Relaxed structures: GeBiSb3Te7

Biaxial strain was applied to GeBiSb3Te7 in the (0001) plane. Positive strain is tensile. The atoms and the rest of the lattice relaxed, so that the only stress is the imposed one.

GeBiSb3Te7 (P3m1), relaxed in rev-vdW-DF2 (VASP):
{"group": "P3m1", "cell": {"a": 4.325, "c": 23.749}, "sites": [["Bi", "1b", "1/3", "2/3", 0.084], ["Ge", "1a", 0, 0, 0.5008], ["Sb", "1b", "1/3", "2/3", 0.3463], ["Sb", "1c", "2/3", "1/3", 0.6554], ["Sb", "1c", "2/3", "1/3", 0.9131], ["Te", "1a", 0, 0, 0.2743], ["Te", "1a", 0, 0, 0.7275], ["Te", "1a", 0, 0, 0.9962], ["Te", "1b", "1/3", "2/3", 0.5715], ["Te", "1b", "1/3", "2/3", 0.8409], ["Te", "1c", "2/3", "1/3", 0.1596], ["Te", "1c", "2/3", "1/3", 0.4303]]}

GeBiSb3Te7 (P3m1), -1.2% biaxial strain in the (0001) plane, relaxed in rev-vdW-DF2 (VASP):
{"group": "P3m1", "cell": {"a": 4.274, "c": 24.061}, "sites": [["Bi", "1b", "1/3", "2/3", 0.0839], ["Ge", "1a", 0, 0, 0.5007], ["Sb", "1b", "1/3", "2/3", 0.3467], ["Sb", "1c", "2/3", "1/3", 0.6549], ["Sb", "1c", "2/3", "1/3", 0.9134], ["Te", "1a", 0, 0, 0.2748], ["Te", "1a", 0, 0, 0.7269], ["Te", "1a", 0, 0, 0.9963], ["Te", "1b", "1/3", "2/3", 0.5712], ["Te", "1b", "1/3", "2/3", 0.8413], ["Te", "1c", "2/3", "1/3", 0.1594], ["Te", "1c", "2/3", "1/3", 0.4306]]}

GeBiSb3Te7 (P3m1), -2.4% biaxial strain in the (0001) plane, relaxed in rev-vdW-DF2 (VASP):
{"group": "P3m1", "cell": {"a": 4.222, "c": 24.398}, "sites": [["Bi", "1b", "1/3", "2/3", 0.0837], ["Ge", "1a", 0, 0, 0.5007], ["Sb", "1b", "1/3", "2/3", 0.3472], ["Sb", "1c", "2/3", "1/3", 0.6543], ["Sb", "1c", "2/3", "1/3", 0.9137], ["Te", "1a", 0, 0, 0.2755], ["Te", "1a", 0, 0, 0.7262], ["Te", "1a", 0, 0, 0.9963], ["Te", "1b", "1/3", "2/3", 0.5708], ["Te", "1b", "1/3", "2/3", 0.8417], ["Te", "1c", "2/3", "1/3", 0.1591], ["Te", "1c", "2/3", "1/3", 0.4308]]}

GeBiSb3Te7 (P3m1), -3.6% biaxial strain in the (0001) plane, relaxed in rev-vdW-DF2 (VASP):
{"group": "P3m1", "cell": {"a": 4.171, "c": 24.733}, "sites": [["Bi", "1b", "1/3", "2/3", 0.0835], ["Ge", "1a", 0, 0, 0.5007], ["Sb", "1b", "1/3", "2/3", 0.3477], ["Sb", "1c", "2/3", "1/3", 0.6539], ["Sb", "1c", "2/3", "1/3", 0.914], ["Te", "1a", 0, 0, 0.2761], ["Te", "1a", 0, 0, 0.7256], ["Te", "1a", 0, 0, 0.9963], ["Te", "1b", "1/3", "2/3", 0.5705], ["Te", "1b", "1/3", "2/3", 0.8421], ["Te", "1c", "2/3", "1/3", 0.1587], ["Te", "1c", "2/3", "1/3", 0.4311]]}

GeBiSb3Te7 (P3m1), -3.6% biaxial strain in the (0001) plane, other dimensions held, relaxed in rev-vdW-DF2 (VASP):
{"group": "P3m1", "cell": {"a": 4.171, "c": 23.746}, "sites": [["Bi", "1b", "1/3", "2/3", 0.0851], ["Ge", "1a", 0, 0, 0.5007], ["Sb", "1b", "1/3", "2/3", 0.3454], ["Sb", "1c", "2/3", "1/3", 0.6561], ["Sb", "1c", "2/3", "1/3", 0.9123], ["Te", "1a", 0, 0, 0.2714], ["Te", "1a", 0, 0, 0.7302], ["Te", "1a", 0, 0, 0.9962], ["Te", "1b", "1/3", "2/3", 0.5715], ["Te", "1b", "1/3", "2/3", 0.8381], ["Te", "1c", "2/3", "1/3", 0.1628], ["Te", "1c", "2/3", "1/3", 0.4301]]}
